Crystal record: Pd3PtAl3Ge (R3)

Pd3PtAl3Ge was modelled from Pd4Al3Ge (R3) by replacing 25% of the Pd by Pt in an ordered pattern.

PBEsol: plane-wave DFT (VASP), gave the structure
MACE-MPA-0: machine-learned potential, relaxed for itself

Computing times, on virtual CPUs of a shared server
Method | k-points | One run
PBEsol (VASP) | 7×7×7 | 3.5 min on 1 CPU
r2SCAN (VASP) | 7×7×7 | 5.1 min on 2 CPUs
MACE-MPA-0 | n/a | under 1 s on 1 CPU
One run is the wall time to compute the 8-atom cell from scratch, at fixed geometry with those k-points, plus any analysis of its bands, orbitals and charges, which differs between methods.

The density of states is a broadened average over interpolated bands, and can be 20% or more from the value at the Fermi level itself.

Method | Formation energy (eV/atom) | Volume per atom (Å³) | Bulk modulus (GPa) | Density of states within 0.4 eV of E_F (states/eV per atom)
PBEsol | −0.841 | 14.46 | n/a | 0.22
MACE-MPA-0 | −0.827 | 14.79 | 140 | n/a

It has no band gap in PBEsol.

At 0 K, MACE-MPA-0 finds no imaginary vibration in a supercell of 64 atoms. Its PBEsol energy of mixing from Pd4Al3Ge and Pt4Al3Ge in the R3 structure is −16 meV/atom.

The crystal is trigonal (R3). Its primitive cell in extended XYZ format, in Å:
8
Lattice="3.456 -1.9953 -2.7963 -3.456 -1.9953 -2.7963 0 3.9906 -2.7963" pbc="T T T"
Al -0.636 2.393 -3.769
Al -1.755 -1.748 -3.769
Al 2.391 -0.646 -3.769
Ge 0 0 -5.503
Pt 0 0 -2.934
Pd 0.681 -2.412 -4.606
Pd 1.749 1.796 -4.606
Pd -2.43 0.616 -4.606